Relaxed structures: La3In3Si

In La3In3Si, every La atom was replaced by Y, Pr, Nd or Gd. Each began in the structure of La3In3Si, and the atoms and the lattice relaxed within its symmetry.

La3In3Si (Imm2), relaxed in PBEsol (VASP):
{"group": "Imm2", "cell": {"a": 4.475, "b": 4.499, "c": 19.855}, "sites": [["In", "2a", 0, 0, 0.1714], ["In", "2a", 0, 0, 0.4595], ["In", "2b", 0, 0.5, 0.7552], ["La", "2a", 0, 0, 0.6295], ["La", "2a", 0, 0, 0.9986], ["La", "2b", 0, 0.5, 0.3245], ["Si", "2b", 0, 0.5, 0.8848]]}

La3In3Si (Imm2), relaxed in r2SCAN (VASP):
{"group": "Imm2", "cell": {"a": 4.518, "b": 4.65, "c": 19.955}, "sites": [["In", "2a", 0, 0, 0.1703], ["In", "2a", 0, 0, 0.4603], ["In", "2b", 0, 0.5, 0.7551], ["La", "2a", 0, 0, 0.6326], ["La", "2a", 0, 0, 0.9965], ["La", "2b", 0, 0.5, 0.3234], ["Si", "2b", 0, 0.5, 0.8852]]}

Y3In3Si (Imm2), relaxed in r2SCAN (VASP):
{"group": "Imm2", "cell": {"a": 4.356, "b": 4.357, "c": 19.154}, "sites": [["In", "2a", 0, 0, 0.1629], ["In", "2a", 0, 0, 0.4666], ["In", "2b", 0, 0.5, 0.7539], ["Si", "2b", 0, 0.5, 0.8864], ["Y", "2a", 0, 0, 0.631], ["Y", "2a", 0, 0, 0.9969], ["Y", "2b", 0, 0.5, 0.3258]]}

Gd3In3Si (Imm2), spin-polarized, relaxed in r2SCAN (VASP):
{"group": "Imm2", "cell": {"a": 4.187, "b": 4.469, "c": 19.596}, "sites": [["Gd", "2a", 0, 0, 0.3754], ["Gd", "2a", 0, 0, 0.9984], ["Gd", "2b", 0, 0.5, 0.1733], ["In", "2a", 0, 0, 0.5388], ["In", "2a", 0, 0, 0.8306], ["In", "2b", 0, 0.5, 0.7453], ["Si", "2b", 0, 0.5, 0.6147]]}

Y3In3Si (Imm2), held on the lattice of La3In3Si, relaxed in PBEsol (VASP):
{"group": "Imm2", "cell": {"a": 4.475, "b": 4.499, "c": 19.855}, "sites": [["In", "2a", 0, 0, 0.161], ["In", "2a", 0, 0, 0.4674], ["In", "2b", 0, 0.5, 0.7535], ["Si", "2b", 0, 0.5, 0.8861], ["Y", "2a", 0, 0, 0.6328], ["Y", "2a", 0, 0, 0.993], ["Y", "2b", 0, 0.5, 0.3296]]}

Y3In3Si (Imm2), held on the lattice of La3In3Si, relaxed in r2SCAN (VASP):
{"group": "Imm2", "cell": {"a": 4.518, "b": 4.652, "c": 19.951}, "sites": [["In", "2a", 0, 0, 0.161], ["In", "2a", 0, 0, 0.4677], ["In", "2b", 0, 0.5, 0.7535], ["Si", "2b", 0, 0.5, 0.8866], ["Y", "2a", 0, 0, 0.6359], ["Y", "2a", 0, 0, 0.9914], ["Y", "2b", 0, 0.5, 0.3275]]}
